Li2BiSbS4 (Pmma)

Li2BiSbS4 was derived from LiBiS2 (P4/mmm) by making a 2 + 2 superlattice of Bi and Sb (110) planes ({100} on the underlying cubic axes).

How was it computed?
Structure relaxed by r2SCAN in the program VASP. Relaxed separately: PBE (VASP) and the machine-learned potential MACE-MPA-0.

Computing times, on virtual CPUs of a shared server
Method | k-points | One run
r2SCAN (VASP) | 5×5×3 | 4.6 min on 2 CPUs
PBE (VASP) | 5×5×3 | 5.3 min on 1 CPU
revTPSS (VASP) | 5×5×3 | 4.8 min on 1 CPU
MACE-MPA-0 | n/a | under 1 s on 1 CPU
One run is the wall time to compute the 16-atom cell from scratch, at fixed geometry with those k-points, plus any analysis of its bands, orbitals and charges, which differs between methods.

A machine-learned potential finds that this structure, once disturbed, distorts and gains at least 25 meV per atom. The formation energy's elemental references include the S8 molecule.

Where are the atoms?
{"space_group": "Pmma (No. 51)", "abc_angstrom": [5.556, 5.352, 11.153], "angles": [90, 90, 90], "sites": [["Li", "2e", 0.25, 0, 0.3741], ["Li", "2e", 0.75, 0, 0.1351], ["S", "2e", 0.25, 0, 0.6242], ["S", "2e", 0.25, 0, 0.1283], ["S", "2f", 0.25, 0.5, 0.3816], ["S", "2f", 0.75, 0.5, 0.1282], ["Sb", "2f", 0.25, 0.5, 0.6206], ["Bi", "2f", 0.25, 0.5, 0.1233]]}

Li has 6 S at 2.68 to 2.94 Å; Bi has 6 S at 2.68 to 2.88 Å; Sb has 6 S at 2.67 to 2.80 Å.

What is known of its stability?
At 0 K, MACE-MPA-0 finds it unstable, with imaginary vibration at the zone centre (down to 163i cm⁻¹).

What does the calculation predict?
Method | Formation energy (eV/atom) | Volume per atom (Å³)
r2SCAN | −0.759 | 20.73
PBE | −0.649 | 21.07
MACE-MPA-0 | −0.654 | 22.06

It has no band gap in r2SCAN.